Relaxed structures: Nb2C

In Nb2C, a fraction x of the Nb atoms was replaced by Ti. Every composition used one cell of 9 atoms with 6 of these sites, and the atoms and the lattice relaxed.

Nb2C (P-3m1), relaxed in BLYP (VASP):
{"group": "P-3m1", "cell": {"a": 3.192, "c": 5.045}, "sites": [["C", "1a", 0, 0, 0], ["Nb", "2d", "1/3", "2/3", 0.2513]]}

TiNb5C3 (P31m), relaxed in PBEsol (our DFT code):
{"group": "P31m", "cell": {"a": 5.356, "c": 4.927}, "sites": [["C", "3c", 0, 0.6665, 0.0023], ["Nb", "2b", "1/3", "2/3", 0.2509], ["Nb", "3c", 0, 0.3315, 0.7491], ["Ti", "1a", 0, 0, 0.244]]}

TiNb5C3 (P31m), relaxed in r2SCAN+SOC (our DFT code):
{"group": "P31m", "cell": {"a": 5.399, "c": 4.962}, "sites": [["C", "3c", 0, 0.6661, 0.9978], ["Nb", "2b", "1/3", "2/3", 0.7488], ["Nb", "3c", 0, 0.3311, 0.2512], ["Ti", "1a", 0, 0, 0.7555]]}

TiNbC (Cm), relaxed in PBEsol (our DFT code):
{"group": "Cm", "cell": {"a": 5.346, "b": 9.098, "c": 4.901, "beta": 92.74}, "sites": [["C", "2a", 0.3325, 0, 0.998], ["C", "4b", 0.3335, 0.3334, 0.9976], ["Nb", "2a", 0.4903, 0.5, 0.7468], ["Nb", "4b", 0.1771, 0.1674, 0.2528], ["Ti", "2a", 0.175, 0.5, 0.2392], ["Ti", "4b", 0.4905, 0.1667, 0.7576]]}

TiNbC (Cm), relaxed in BLYP (VASP):
{"group": "Cm", "cell": {"a": 5.468, "b": 9.342, "c": 4.996, "beta": 92.42}, "sites": [["C", "2a", 0.3329, 0, 0.0023], ["C", "4b", 0.3339, 0.3335, 0.0031], ["Nb", "2a", 0.174, 0.5, 0.2548], ["Nb", "4b", 0.4905, 0.1673, 0.7454], ["Ti", "2a", 0.4918, 0.5, 0.7639], ["Ti", "4b", 0.1763, 0.1676, 0.241]]}

TiNbC (Cm), relaxed in mBEEF (VASP):
{"group": "Cm", "cell": {"a": 5.358, "b": 9.152, "c": 4.903, "beta": 92.09}, "sites": [["C", "2a", 0.335, 0, 0.0014], ["C", "4b", 0.3329, 0.3334, 0.0022], ["Nb", "2a", 0.1736, 0.5, 0.2524], ["Nb", "4b", 0.4916, 0.1674, 0.7476], ["Ti", "2a", 0.4932, 0.5, 0.7599], ["Ti", "4b", 0.1747, 0.167, 0.2434]]}

TiNbC (Cm), relaxed in r2SCAN+SOC (our DFT code):
{"group": "Cm", "cell": {"a": 5.381, "b": 9.19, "c": 4.936, "beta": 92.38}, "sites": [["C", "2a", 0.3322, 0, 0.9986], ["C", "4b", 0.3336, 0.3335, 0.9974], ["Nb", "2a", 0.4924, 0.5, 0.7463], ["Nb", "4b", 0.1759, 0.1674, 0.2533], ["Ti", "2a", 0.1743, 0.5, 0.238], ["Ti", "4b", 0.4911, 0.1671, 0.7578]]}

TiNbC (Cm), relaxed in HISS (our DFT code):
{"group": "Cm", "cell": {"a": 5.326, "b": 9.137, "c": 4.916, "beta": 91.93}, "sites": [["C", "2a", 0.3328, 0, 0.0016], ["C", "4b", 0.3343, 0.334, 0.0033], ["Nb", "2a", 0.1683, 0.5, 0.2531], ["Nb", "4b", 0.4934, 0.1673, 0.7457], ["Ti", "2a", 0.494, 0.5, 0.7675], ["Ti", "4b", 0.1748, 0.1692, 0.2399]]}

TiNbC (Cm), relaxed in HSE06 (our DFT code):
{"group": "Cm", "cell": {"a": 5.347, "b": 9.141, "c": 4.922, "beta": 92.36}, "sites": [["C", "2a", 0.3333, 0, 0.9988], ["C", "4b", 0.3328, 0.3336, 0.9969], ["Nb", "2a", 0.4944, 0.5, 0.747], ["Nb", "4b", 0.1752, 0.1673, 0.2534], ["Ti", "2a", 0.1744, 0.5, 0.2354], ["Ti", "4b", 0.4909, 0.1681, 0.7591]]}

Ti5NbC3 (P31m), relaxed in r2SCAN+SOC (our DFT code):
{"group": "P31m", "cell": {"a": 5.307, "c": 4.921}, "sites": [["C", "3c", 0, 0.6668, 0.0024], ["Nb", "1a", 0, 0, 0.7444], ["Ti", "2b", "1/3", "2/3", 0.7652], ["Ti", "3c", 0, 0.3306, 0.2393]]}

Ti2C (P-3m1), relaxed in mBEEF (VASP):
{"group": "P-3m1", "cell": {"a": 3.045, "c": 4.873}, "sites": [["C", "1a", 0, 0, 0], ["Ti", "2d", "1/3", "2/3", 0.2379]]}

Ti2C (P-3m1), relaxed in HISS (our DFT code):
{"group": "P-3m1", "cell": {"a": 3.03, "c": 4.893}, "sites": [["C", "1a", 0, 0, 0], ["Ti", "2d", "1/3", "2/3", 0.2345]]}
